Tetragonal Sc5ZrAu4 from first principles

The starting structure is a calculated one from the Alexandria database (agm006045199).

How was it computed?
r2SCAN: meta-GGA DFT (our DFT code), gave the structure
HSE06: hybrid DFT (our DFT code), at the r2SCAN geometry
PBEsol: plane-wave DFT (our DFT code), relaxed for itself

Computing times, on virtual CPUs of a shared AMD EPYC server
Method | k-points | One run
r2SCAN (our DFT code) | 10×10×2 | 77 s on 1 CPU
r2SCAN (VASP) | 10×10×2 | not given
PBEsol (our DFT code) | 10×10×2 | 47 s on 1 CPU
mBEEF (VASP) | 10×10×2 | not given
r2SCAN+D3(BJ) (our DFT code) | 10×10×2 | 46 s on 1 CPU
HSE06 (our DFT code) | 10×10×2 | 47 s on 8 CPUs
One run is the wall time to compute the 10-atom cell from scratch, at fixed geometry with those k-points, plus any analysis of its bands, orbitals and charges, which differs between methods.

HSE06 tends to make a metal's bands too wide and its moments too large, so a GGA is often nearer to measurement. The density of states is a broadened average over interpolated bands, and can be 20% or more from the value at the Fermi level itself.

Where are the atoms?
The crystal is tetragonal (P4/mmm). Its primitive cell in extended XYZ format, in Å:
10
Lattice="3.3371 0 0 0 3.3371 0 0 0 18.2005" pbc="T T T"
Sc 0 0 0
Sc 0 0 3.467
Sc 0 0 14.734
Sc 0 0 6.916
Sc 0 0 11.284
Zr 1.669 1.669 9.1
Au 1.669 1.669 1.728
Au 1.669 1.669 16.473
Au 1.669 1.669 5.208
Au 1.669 1.669 12.992

What does the calculation predict?
Property | Method and value
Formation energy (eV/atom) | r2SCAN gives −0.698, PBEsol gives −0.661
Volume per atom (Å³) | r2SCAN gives 20.27, PBEsol gives 19.63
Bulk modulus (GPa) | PBEsol gives 103
Density of states at E_F (states/eV per atom) | r2SCAN gives 0.79, HSE06 gives 0.60, PBEsol gives 0.90
Shear modulus (GPa) | PBEsol gives 43
Debye temperature from elasticity (K) | PBEsol gives 265

It has no band gap in r2SCAN. It has none in HSE06 either. The machine-learned potential SevenNet-l3i5 disagrees on the shear modulus, giving 23 GPa.

What is known of its stability?
At 0 K, PBEsol finds no imaginary vibration at the zone centre, though the machine-learned potential SevenNet-l3i5 finds a vibration that is very soft or unstable.